Relaxed structures: Cd3Hg4STe6

In Cd3Hg4STe6, a fraction x of the Cd atoms was replaced by Zn. Every composition used one cell of 14 atoms with 3 of these sites, and the atoms and the lattice relaxed.

Cd3Hg4STe6 (Cm), relaxed in PBEsol (GPAW):
{"group": "Cm", "cell": {"a": 15.019, "b": 4.532, "c": 13.539, "beta": 95.58}, "sites": [["Cd", "2a", 0.0002, 0, 0.9996], ["Cd", "2a", 0.1396, 0, 0.5902], ["Cd", "2a", 0.2833, 0, 0.1358], ["Hg", "2a", 0.0693, 0.5, 0.2947], ["Hg", "2a", 0.2126, 0.5, 0.8401], ["Hg", "2a", 0.3497, 0.5, 0.4293], ["Hg", "2a", 0.4457, 0, 0.7109], ["S", "2a", 0.1105, 0.5, 0.6749], ["Te", "2a", 0.0341, 0, 0.4063], ["Te", "2a", 0.1777, 0, 0.9534], ["Te", "2a", 0.2469, 0.5, 0.2457], ["Te", "2a", 0.318, 0, 0.543], ["Te", "2a", 0.3975, 0.5, 0.8165], ["Te", "2a", 0.4651, 0, 0.1096]]}

ZnCd2Hg4STe6 (Cm), relaxed in PBEsol (GPAW):
{"group": "Cm", "cell": {"a": 14.886, "b": 4.483, "c": 13.435, "beta": 95.65}, "sites": [["Cd", "2a", 0.1385, 0, 0.5892], ["Cd", "2a", 0.2861, 0, 0.1326], ["Hg", "2a", 0.0687, 0.5, 0.2848], ["Hg", "2a", 0.2102, 0.5, 0.8443], ["Hg", "2a", 0.3525, 0.5, 0.4312], ["Hg", "2a", 0.445, 0, 0.718], ["S", "2a", 0.1095, 0.5, 0.6762], ["Te", "2a", 0.0362, 0, 0.4014], ["Te", "2a", 0.1681, 0, 0.9568], ["Te", "2a", 0.2506, 0.5, 0.2453], ["Te", "2a", 0.3193, 0, 0.5469], ["Te", "2a", 0.3982, 0.5, 0.8281], ["Te", "2a", 0.4677, 0, 0.096], ["Zn", "2a", 0.4994, 0.5, 0.9991]]}

ZnCd2Hg4STe6 (Cm), relaxed in r2SCAN (VASP):
{"group": "Cm", "cell": {"a": 15.038, "b": 4.533, "c": 13.565, "beta": 95.61}, "sites": [["Cd", "2a", 0.138, 0, 0.5894], ["Cd", "2a", 0.2864, 0, 0.1328], ["Hg", "2a", 0.0683, 0.5, 0.2849], ["Hg", "2a", 0.2103, 0.5, 0.844], ["Hg", "2a", 0.3522, 0.5, 0.4316], ["Hg", "2a", 0.4448, 0, 0.7184], ["S", "2a", 0.1091, 0.5, 0.6765], ["Te", "2a", 0.0357, 0, 0.4009], ["Te", "2a", 0.1683, 0, 0.956], ["Te", "2a", 0.2505, 0.5, 0.2458], ["Te", "2a", 0.3194, 0, 0.5471], ["Te", "2a", 0.3984, 0.5, 0.8282], ["Te", "2a", 0.4684, 0, 0.0954], ["Zn", "2a", 0.0001, 0, 0.9989]]}

Zn2CdHg4STe6 (Cm), relaxed in PBEsol (GPAW):
{"group": "Cm", "cell": {"a": 14.754, "b": 4.426, "c": 13.291, "beta": 95.64}, "sites": [["Cd", "2a", 0.4998, 0.5, 0.0048], ["Hg", "2a", 0.0717, 0.5, 0.2994], ["Hg", "2a", 0.2131, 0.5, 0.8384], ["Hg", "2a", 0.3455, 0.5, 0.424], ["Hg", "2a", 0.4496, 0, 0.7042], ["S", "2a", 0.1161, 0.5, 0.6657], ["Te", "2a", 0.0363, 0, 0.4177], ["Te", "2a", 0.1809, 0, 0.9609], ["Te", "2a", 0.2471, 0.5, 0.2339], ["Te", "2a", 0.3098, 0, 0.5426], ["Te", "2a", 0.4009, 0.5, 0.816], ["Te", "2a", 0.4565, 0, 0.1169], ["Zn", "2a", 0.1409, 0, 0.5904], ["Zn", "2a", 0.2819, 0, 0.1352]]}

Zn3Hg4STe6 (Cm), relaxed in PBEsol (GPAW):
{"group": "Cm", "cell": {"a": 14.615, "b": 4.379, "c": 13.19, "beta": 95.65}, "sites": [["Hg", "2a", 0.071, 0.5, 0.2897], ["Hg", "2a", 0.2104, 0.5, 0.8424], ["Hg", "2a", 0.3485, 0.5, 0.4257], ["Hg", "2a", 0.4486, 0, 0.7114], ["S", "2a", 0.115, 0.5, 0.6669], ["Te", "2a", 0.039, 0, 0.4131], ["Te", "2a", 0.171, 0, 0.9643], ["Te", "2a", 0.2516, 0.5, 0.2333], ["Te", "2a", 0.3112, 0, 0.5463], ["Te", "2a", 0.4014, 0.5, 0.8276], ["Te", "2a", 0.4594, 0, 0.103], ["Zn", "2a", 0.14, 0, 0.5902], ["Zn", "2a", 0.2843, 0, 0.1319], ["Zn", "2a", 0.4986, 0.5, 0.0044]]}

Zn3Hg4STe6 (Cm), relaxed in r2SCAN (VASP):
{"group": "Cm", "cell": {"a": 14.747, "b": 4.419, "c": 13.308, "beta": 95.62}, "sites": [["Hg", "2a", 0.0708, 0.5, 0.2903], ["Hg", "2a", 0.2105, 0.5, 0.8424], ["Hg", "2a", 0.3475, 0.5, 0.4256], ["Hg", "2a", 0.449, 0, 0.7114], ["S", "2a", 0.1151, 0.5, 0.6668], ["Te", "2a", 0.0386, 0, 0.4134], ["Te", "2a", 0.1712, 0, 0.9643], ["Te", "2a", 0.2515, 0.5, 0.2332], ["Te", "2a", 0.311, 0, 0.5465], ["Te", "2a", 0.4017, 0.5, 0.8274], ["Te", "2a", 0.4596, 0, 0.1028], ["Zn", "2a", 0.1401, 0, 0.5899], ["Zn", "2a", 0.2847, 0, 0.132], ["Zn", "2a", 0.4985, 0.5, 0.0041]]}
